Crystal record: KRuSn2O6 (P4/mmm)

This crystal was derived from KBiHf2O6 (P4/mmm; itself made from SrTiO3 by substitution) by replacing Hf by Sn, then replacing Bi by Ru.

Method
We optimised the atoms and lattice with plane-wave PBEsol in VASP, keeping the symmetry. We then ran SCAN (VASP) on the result. For comparison we relaxed it with the machine-learned potential CHGNet 0.3.0.

Computing times, on virtual CPUs of a shared server
Method | k-points | One run
PBEsol (VASP) | 7×7×4 | 3.1 min on 2 CPUs
SCAN (VASP) | 7×7×4 | 6.1 min on 2 CPUs
CHGNet 0.3.0 | n/a | under 1 s on 1 CPU
One run is the wall time to compute the 10-atom cell from scratch, at fixed geometry with those k-points, plus any analysis of its bands, orbitals and charges, which differs between methods.

A machine-learned potential finds that this structure, once disturbed, distorts and gains at least 287 meV per atom. The spins were started parallel, and another order may lie lower.

Structure
Tetragonal, P4/mmm (No. 123), with a = 4.015 Å, c = 8.055 Å
O 4i (0, 1/2, 0.209), 1c (1/2, 1/2, 0), 1d (1/2, 1/2, 1/2)
K 1b (0, 0, 1/2)
Sn 2h (1/2, 1/2, 0.249)
Ru 1a (0, 0, 0)

Properties
Property | Method and value
Band gap (eV) | PBEsol gives 0.09, SCAN gives 0.31
Formation energy (eV/atom) | PBEsol gives −1.017
Spin moment per atom (μB) | PBEsol gives 0.50, SCAN gives 0.50
Volume per atom (Å³) | PBEsol gives 12.98, CHGNet 0.3.0 gives 13.29
Harmonic-mean hole mass (m_e) | SCAN gives 0.95

The PBEsol gap is so narrow that the bands may be crossed or inverted.

Stability
At 0 K, CHGNet 0.3.0 finds it unstable, with imaginary vibration at the zone centre (down to 294i cm⁻¹).